Monoclinic Rh3Pt6ZnCd2 from first principles

Rh3Pt6ZnCd2 was modelled from RhPt2Zn (Cmmm) by replacing 66.7% of the Zn by Cd in an ordered pattern.

Method
We optimised the atoms and lattice with plane-wave r2SCAN in our DFT code, keeping the symmetry. For comparison we relaxed it with the hybrid HSEsol (our DFT code) and PBEsol (our DFT code).

Computing times, on virtual CPUs of a shared AMD EPYC server
Method | k-points | One run
r2SCAN (our DFT code) | 6×6×5 | 1.9 min on 1 CPU
r2SCAN (VASP) | 6×6×5 | not given
PBEsol (our DFT code) | 6×6×5 | 71 s on 1 CPU
HSEsol (our DFT code) | 6×6×5 | 1.7 min on 8 CPUs
One run is the wall time to compute the 12-atom cell from scratch, at fixed geometry with those k-points, plus any analysis of its bands, orbitals and charges, which differs between methods.

HSEsol tends to make a metal's bands too wide and its moments too large, so a GGA is often nearer to measurement. HSEsol is HSE06's screened hybrid on PBEsol in place of PBE. The density of states is a broadened average over interpolated bands, and can be 20% or more from the value at the Fermi level itself.

Structure
data_Rh3Pt6ZnCd2
_symmetry_space_group_name_H-M 'C2/m'
_symmetry_Int_Tables_number 12
_cell_length_a 7.883
_cell_length_b 7.813
_cell_length_c 6.242
_cell_angle_alpha 90
_cell_angle_beta 108.58
_cell_angle_gamma 90
loop_
_atom_site_label
_atom_site_fract_x
_atom_site_fract_y
_atom_site_fract_z
Zn1 0 0.5 0
Cd1 0.1684 0 0.6657
Rh1 0.3342 0 0.3263
Rh2 0 0 0
Pt1 0.0818 0.2542 0.3288
Pt2 0.25 0.25 0

Stability
At 0 K, r2SCAN finds no imaginary vibration at the zone centre. Its r2SCAN energy of mixing from RhPt2Zn and RhPt2Cd in the Cmmm structure is +6 meV/atom.

Properties
Formation energy (eV/atom): r2SCAN gives −0.238, PBEsol gives −0.197
Volume per atom (Å³): r2SCAN gives 15.18, HSEsol gives 14.68, PBEsol gives 14.91
Bulk modulus (GPa): PBEsol gives 234
Density of states within 0.4 eV of E_F (states/eV per atom): r2SCAN gives 0.77, HSEsol gives 0.57, PBEsol gives 0.80
Shear modulus (GPa): PBEsol gives 91
Debye temperature from elasticity (K): PBEsol gives 319

It has no band gap in r2SCAN, and the states at the Fermi level are mainly Rh d and Pt d. It has none in HSEsol either. VdW-DF2 in the program VASP disagrees on the volume per atom, giving 17.24 Å³.